Computed properties of Zr4Cr3C2N5 (R3m)

Zr4Cr3C2N5 was modelled from Hf4Cr3C2N5 (R3m; itself made from HfN by substitution) by replacing Hf by Zr.

We optimised the atoms and lattice with plane-wave r2SCAN in VASP, keeping the symmetry. For comparison we relaxed it with PBEsol (VASP) and the machine-learned potential SevenNet-0.

Computing times, on virtual CPUs of a shared Intel Xeon server
Method | k-points | One run
r2SCAN (VASP) | 11×11×11 | not given
PBEsol (VASP) | 11×11×11 | not given
rMS-RPBEl (VASP) | 11×11×11 | not given
SevenNet-0 | n/a | under 1 s on 1 CPU
PBEsol+DMFT (w2dynamics) | 12×12×12 | 17 min on 16 CPUs
One run is the wall time to compute the 14-atom cell from scratch, at fixed geometry with those k-points, plus any analysis of its bands, orbitals and charges, which differs between methods. DMFT's k-points and times are for primitive cells, which can have fewer atoms, and one run covers its bands and all the iterations of its loop.

r2SCAN tends to overstate a metal's moments. The formation energy's elemental references include diamond-cubic C. The density of states is a broadened average over interpolated bands, and can be 20% or more from the value at the Fermi level itself. The spins were started parallel, and another order may lie lower.

Property | Method and value
Formation energy (eV/atom) | r2SCAN gives −1.161, PBEsol gives −1.058, SevenNet-0 gives −0.916
Spin moment per atom (μB) | r2SCAN gives 0.55, PBEsol gives 0.40
Volume per atom (Å³) | r2SCAN gives 11.01, PBEsol gives 10.48, SevenNet-0 gives 10.84
Density of states within 0.4 eV of E_F (states/eV per atom) | r2SCAN gives 0.32, PBEsol gives 0.42

It has no band gap in r2SCAN, and the states at the Fermi level are mainly Cr d and Zr d. Dynamical mean-field theory (PBEsol+DMFT in w2dynamics; U = 5.7 eV and J = 0.7 eV on Cr d; a static U of 6 eV on N p) describes the paramagnet at 600 K. Such results depend on U and J, and some true Mott insulators stay metals. The paramagnet is a bad metal, in which d electrons of Cr scatter too strongly to form quasiparticles, so it has no mass enhancement. It has unscreened d moments of up to 2.6 μB. These are doubtful, since the loop parted the Cr sites' d counts by 0.4 electrons, which may be an artefact of its fixed density.

At 0 K, SevenNet-0 finds it unstable, with imaginary vibration at the zone centre (down to 71i cm⁻¹).

data_Zr4Cr3C2N5
_symmetry_space_group_name_H-M 'R3m'
_symmetry_Int_Tables_number 160
_cell_length_a 3.179
_cell_length_b 3.179
_cell_length_c 52.81
_cell_angle_alpha 90
_cell_angle_beta 90
_cell_angle_gamma 120
loop_
_atom_site_label
_atom_site_fract_x
_atom_site_fract_y
_atom_site_fract_z
C1 0 0 0.5008
C2 0 0 0.0721
N1 0 0 0.6449
N2 0 0 0.9277
N3 0 0 0.2121
N4 0 0 0.7898
N5 0 0 0.3538
Cr1 0 0 0.9997
Cr2 0 0 0.854
Cr3 0 0 0.1454
Zr1 0 0 0.2864
Zr2 0 0 0.5685
Zr3 0 0 0.4316
Zr4 0 0 0.7133